Relaxed structures: Sr3SiO

Shear strain was applied to Sr3SiO between [100] and [010]. The strain is the decrease of the right angle between them, in hundredths of a radian. Only the atoms relaxed in the strained cells.

Sr3SiO (Pnma), +0.75% shear strain between [100] and [010], relaxed in r2SCAN (VASP):
{"group": "P2_1/c", "cell": {"a": 10.108, "b": 7.131, "c": 7.153, "beta": 90.43}, "sites": [["O", "2a", 0, 0, 0], ["O", "2b", 0.5, 0, 0], ["Si", "4e", 0.2501, 0.5052, 0.9759], ["Sr", "4e", 0.0313, 0.7186, 0.2189], ["Sr", "4e", 0.2499, 0.0597, 0.0093], ["Sr", "4e", 0.4691, 0.7202, 0.2205]]}

Sr3SiO (Pnma), +0.75% shear strain between [100] and [010], relaxed in PBEsol (GPAW):
{"group": "P2_1/c", "cell": {"a": 10.017, "b": 7.064, "c": 7.089, "beta": 90.43}, "sites": [["O", "2a", 0, 0, 0], ["O", "2b", 0.5, 0, 0], ["Si", "4e", 0.2501, 0.5057, 0.9747], ["Sr", "4e", 0.0314, 0.7184, 0.2188], ["Sr", "4e", 0.2499, 0.0598, 0.0093], ["Sr", "4e", 0.469, 0.7199, 0.2204]]}

Sr3SiO (Pnma), +1.5% shear strain between [100] and [010], relaxed in r2SCAN (VASP):
{"group": "P2_1/c", "cell": {"a": 10.108, "b": 7.131, "c": 7.153, "beta": 90.86}, "sites": [["O", "2a", 0, 0, 0], ["O", "2b", 0.5, 0, 0], ["Si", "4e", 0.2502, 0.5052, 0.976], ["Sr", "4e", 0.0315, 0.718, 0.2182], ["Sr", "4e", 0.2498, 0.0598, 0.0093], ["Sr", "4e", 0.4692, 0.7212, 0.2215]]}

Sr3SiO (Pnma), +1.5% shear strain between [100] and [010], relaxed in PBEsol (GPAW):
{"group": "P2_1/c", "cell": {"a": 10.018, "b": 7.064, "c": 7.089, "beta": 90.86}, "sites": [["O", "2a", 0, 0, 0], ["O", "2b", 0.5, 0, 0], ["Si", "4e", 0.2503, 0.5057, 0.9748], ["Sr", "4e", 0.0316, 0.7179, 0.2182], ["Sr", "4e", 0.2498, 0.0599, 0.0093], ["Sr", "4e", 0.4692, 0.7209, 0.2213]]}

Sr3SiO (Pnma), +2.25% shear strain between [100] and [010], relaxed in r2SCAN (VASP):
{"group": "P2_1/c", "cell": {"a": 10.109, "b": 7.131, "c": 7.153, "beta": 91.29}, "sites": [["O", "2a", 0, 0, 0], ["O", "2b", 0.5, 0, 0], ["Si", "4e", 0.2503, 0.5052, 0.9762], ["Sr", "4e", 0.0318, 0.7175, 0.2176], ["Sr", "4e", 0.2497, 0.0599, 0.0093], ["Sr", "4e", 0.4693, 0.7222, 0.2226]]}

Sr3SiO (Pnma), +2.25% shear strain between [100] and [010], relaxed in PBEsol (GPAW):
{"group": "P2_1/c", "cell": {"a": 10.018, "b": 7.064, "c": 7.089, "beta": 91.29}, "sites": [["O", "2a", 0, 0, 0], ["O", "2b", 0.5, 0, 0], ["Si", "4e", 0.2504, 0.5057, 0.975], ["Sr", "4e", 0.0319, 0.7174, 0.2176], ["Sr", "4e", 0.2497, 0.06, 0.0092], ["Sr", "4e", 0.4693, 0.7219, 0.2224]]}
